Computed properties of HfZr3N4 (Pm-3m)

HfZr3N4 was built from HfN (Fm-3m) by replacing 75% of the Hf by Zr in an ordered pattern.

How was it computed?
PBEsol: plane-wave DFT, gave the structure
PET-OMat-S: machine-learned potential, relaxed for itself
r2SCAN: meta-GGA DFT, relaxed for itself

Computing times, on virtual CPUs of a shared Intel Xeon (Granite Rapids) server
Method | k-points | One run
PBEsol | 9×9×9 | 36 s on 1 CPU
r2SCAN | 9×9×9 | 24 s on 1 CPU
PET-OMat-S | n/a | under 1 s on 1 CPU
One run is the wall time to compute the 8-atom cell from scratch, at fixed geometry with those k-points, plus any analysis of its bands, orbitals and charges, which differs between methods.

The density of states is a broadened average over interpolated bands, and can be 20% or more from the value at the Fermi level itself.

Where are the atoms?
The crystal is cubic (Pm-3m). Its primitive cell in extended XYZ format, in Å:
8
Lattice="0 4.5395 0 4.5395 0 0 0 0 -4.5395" pbc="T T T"
N 2.27 2.27 -2.27
N 0 2.27 0
N 2.27 0 0
N 0 0 -2.27
Zr 0 0 0
Zr 2.27 0 -2.27
Zr 0 2.27 -2.27
Hf 2.27 2.27 0

What does the calculation predict?
Property | PBEsol | PET-OMat-S | r2SCAN
Formation energy (eV/atom) | −1.921 | −1.812 | −1.929
Volume per atom (Å³) | 11.69 | 12.01 | 11.94
Bulk modulus (GPa) | n/a | 243 | n/a
Density of states within 0.4 eV of E_F (states/eV per atom) | 0.32 | n/a | 0.31

It has no band gap in PBEsol, and the states at the Fermi level are mainly Zr d.

What is known of its stability?
At 0 K, PBEsol finds no imaginary vibration at the zone centre.